Tetragonal NiCo2TiAl2 from first principles

This crystal was derived from IrCo2CuAl2 (P-4m2; itself made from Al2Cu by substitution) by replacing Ir by Ni, then replacing Cu by Ti.

Method
Structure relaxed by PBEsol in the program VASP. Relaxed separately: the machine-learned potential SevenNet-0.

Computing times, on virtual CPUs of a shared server
Method | k-points | One run
PBEsol (VASP) | 8×8×3 | 3.2 min on 2 CPUs
SevenNet-0 | n/a | under 1 s on 1 CPU
One run is the wall time to compute the 12-atom cell from scratch, at fixed geometry with those k-points, plus any analysis of its bands, orbitals and charges, which differs between methods.

The cell's proportions changed by 25% as it relaxed. A machine-learned potential finds that this structure, once disturbed, distorts and gains at least 497 meV per atom. The density of states is a broadened average over interpolated bands, and can be 20% or more from the value at the Fermi level itself. The properties listed below are for a state with no moment on Co or Ni.

Structure
The crystal is tetragonal (P-4m2). Its primitive cell in POSCAR format:
NiCo2TiAl2
1.0
3.78 0 0
0 3.78 0
0 0 12.0388
Al Co Ti Ni
4 4 2 2
Direct
0.5 0 0.0114
0 0.5 0.9886
0 0.5 0.2241
0.5 0 0.7759
0.5 0 0.2484
0.5 0 0.4956
0 0.5 0.5044
0 0.5 0.7516
0 0 0.3788
0 0 0.6212
0 0 0.8855
0 0 0.1145

Properties
Property | PBEsol | SevenNet-0
Formation energy (eV/atom) | 0.119 | −0.037
Volume per atom (Å³) | 14.33 | 15.14
Bulk modulus (GPa) | n/a | 123
Density of states within 0.4 eV of E_F (states/eV per atom) | 0.94 | n/a

It has no band gap in PBEsol, and the states at the Fermi level are mainly Co d. The force field EAM has no result, as it relaxes the crystal to another structure.

Stability
At 0 K, SevenNet-0 finds it unstable, with imaginary vibration in a supercell of 48 atoms (down to 120i cm⁻¹). In PBEsol it is unstable against its elements.